Relaxed structures: MgY2Au

The outermost plane of Au on both faces of a (110) film of MgY2Au was replaced by Cu, Pd or Hg. The film has 12 atoms in its cell. They relaxed, at the in-plane lattice that an earlier step gave it.

A (110) film of MgY2Au, about 8 Å thick, relaxed in PBEsol (our DFT code):
12
Lattice="7.1943 0 0 0 5.1759 0 0 0 18.1757" pbc="T T F"
Mg 0 0 6.415
Y 1.943 2.588 6.566
Y 5.251 2.588 6.566
Au 3.597 0 6.723
Y 1.871 0 9.088
Y 5.323 0 9.088
Mg 0 2.588 9.088
Au 3.597 2.588 9.088
Au 3.597 0 11.453
Y 1.943 2.588 11.61
Y 5.251 2.588 11.61
Mg 0 0 11.76

A (110) film of MgY2Au, about 8 Å thick, relaxed in r2SCAN (VASP):
12
Lattice="7.1943 0 0 0 5.1759 0 0 0 18.1757" pbc="T T F"
Mg 0 0 6.361
Y 1.921 2.588 6.497
Y 5.273 2.588 6.497
Au 3.597 0 6.682
Y 1.873 0 9.088
Y 5.321 0 9.088
Mg 0 2.588 9.088
Au 3.597 2.588 9.088
Au 3.597 0 11.494
Y 1.921 2.588 11.679
Y 5.273 2.588 11.679
Mg 0 0 11.815

A (110) film of MgY2Au, about 8 Å thick, with Cu for the outermost Au, relaxed in PBEsol (our DFT code):
12
Lattice="7.1943 0 0 0 5.1759 0 0 0 18.3452" pbc="T T F"
Mg 0 0 6.556
Y 1.958 2.588 6.687
Y 5.236 2.588 6.687
Cu 3.597 0 6.875
Y 1.919 0 9.173
Y 5.275 0 9.173
Mg 0 2.588 9.173
Au 3.597 2.588 9.173
Cu 3.597 0 11.47
Y 1.958 2.588 11.658
Y 5.236 2.588 11.658
Mg 0 0 11.789

A (110) film of MgY2Au, about 8 Å thick, with Cu for the outermost Au, relaxed in r2SCAN (VASP):
12
Lattice="7.1943 0 0 0 5.1759 0 0 0 18.3452" pbc="T T F"
Mg 0 0 6.504
Y 1.94 2.588 6.628
Y 5.254 2.588 6.628
Cu 3.597 0 6.825
Y 1.915 0 9.173
Y 5.279 0 9.173
Mg 0 2.588 9.173
Au 3.597 2.588 9.173
Cu 3.597 0 11.52
Y 1.94 2.588 11.717
Y 5.254 2.588 11.717
Mg 0 0 11.841

A (110) film of MgY2Au, about 8 Å thick, with Pd for the outermost Au, relaxed in PBEsol (our DFT code):
12
Lattice="7.1943 0 0 0 5.1759 0 0 0 18.3452" pbc="T T F"
Mg 0 0 6.585
Y 1.971 2.588 6.658
Y 5.223 2.588 6.658
Pd 3.597 0 6.89
Y 1.919 0 9.173
Y 5.275 0 9.173
Mg 0 2.588 9.173
Au 3.597 2.588 9.173
Pd 3.597 0 11.455
Y 1.971 2.588 11.687
Y 5.223 2.588 11.687
Mg 0 0 11.76

A (110) film of MgY2Au, about 8 Å thick, with Pd for the outermost Au, relaxed in r2SCAN (VASP):
12
Lattice="7.1943 0 0 0 5.1759 0 0 0 18.3452" pbc="T T F"
Mg 0 0 6.519
Y 1.944 2.588 6.598
Y 5.25 2.588 6.598
Pd 3.597 0 6.847
Y 1.913 0 9.173
Y 5.281 0 9.173
Mg 0 2.588 9.173
Au 3.597 2.588 9.173
Pd 3.597 0 11.498
Y 1.944 2.588 11.747
Y 5.25 2.588 11.747
Mg 0 0 11.826

A (110) film of MgY2Au, about 8 Å thick, with Hg for the outermost Au, relaxed in PBEsol (our DFT code):
12
Lattice="7.1943 0 0 0 5.1759 0 0 0 18.3452" pbc="T T F"
Mg 0 0 6.483
Hg 3.597 0 6.537
Y 1.91 2.588 6.624
Y 5.284 2.588 6.624
Y 1.862 0 9.173
Y 5.332 0 9.173
Mg 0 2.588 9.173
Au 3.597 2.588 9.173
Y 1.91 2.588 11.721
Y 5.284 2.588 11.721
Hg 3.597 0 11.808
Mg 0 0 11.862

A (110) film of MgY2Au, about 8 Å thick, with Hg for the outermost Au, relaxed in r2SCAN (VASP):
12
Lattice="7.1943 0 0 0 5.1759 0 0 0 18.3452" pbc="T T F"
Mg 0 0 6.453
Hg 3.597 0 6.488
Y 1.9 2.588 6.546
Y 5.294 2.588 6.546
Y 1.87 0 9.173
Y 5.325 0 9.173
Mg 0 2.588 9.173
Au 3.597 2.588 9.173
Y 1.9 2.588 11.799
Y 5.294 2.588 11.799
Mg 0 0 11.892
Hg 3.597 0 11.858
